Monoclinic In6Ga2Te5SeS2 from first principles

In6Ga2Te5SeS2 was built from In3GaSe3S (R3m; itself made from InSe by substitution) by replacing 83.3% of the Se by Te in an ordered pattern.

rev-vdW-DF2: plane-wave DFT (VASP), gave the structure
HSE06+D3(BJ): hybrid DFT (VASP), at the rev-vdW-DF2 geometry

Computing times, on virtual CPUs of a shared Intel Xeon server
Method | k-points | One run
rev-vdW-DF2 (VASP) | 6×4×6 | not given
r2SCAN+D3(BJ) (GPAW) | 6×4×6 | 32 min on 8 CPUs
HSE06+D3(BJ) (VASP) | 3×2×3 | not given
One run is the wall time to compute the 16-atom cell from scratch, at fixed geometry with those k-points, plus any analysis of its bands, orbitals and charges, which differs between methods.

Spin-orbit coupling is left out of the properties listed below, though the crystal holds Te. The formation energy's elemental references include the S8 molecule.

data_In6Ga2Te5SeS2
_symmetry_space_group_name_H-M 'Cm'
_symmetry_Int_Tables_number 8
_cell_length_a 34.024
_cell_length_b 4.152
_cell_length_c 7.174
_cell_angle_alpha 90
_cell_angle_beta 94.08
_cell_angle_gamma 90
loop_
_atom_site_label
_atom_site_fract_x
_atom_site_fract_y
_atom_site_fract_z
S1 0.9646 0 0.6558
S2 0.4648 0 0.1532
Ga1 0.7526 0 0.2611
Ga2 0.2528 0 0.7385
Te1 0.6228 0 0.2105
Te2 0.122 0 0.7054
Te3 0.7165 0 0.9037
Se1 0.2208 0 0.4068
Te4 0.8731 0 0.9593
Te5 0.3751 0 0.4581
In1 0.5776 0 0.526
In2 0.0789 0 0.0273
In3 0.495 0 0.4981
In4 0.996 0 0.9988
In5 0.8303 0 0.2818
In6 0.3302 0 0.7735

Property | Method and value
Band gap (eV) | HSE06+D3(BJ) gives 0.57
Formation energy (eV/atom) | rev-vdW-DF2 gives −0.358
Volume per atom (Å³) | rev-vdW-DF2 gives 31.59

r2SCAN+D3(BJ) in the program GPAW disagrees on the band gap, giving 0.30 eV.

At 0 K, the machine-learned potential MACE-MPA-0+D3(BJ) finds no imaginary vibration in a supercell of 32 atoms. Its rev-vdW-DF2 energy of mixing from In3GaSe3S and In3GaTe3S in the R3m structure is +13 meV/atom.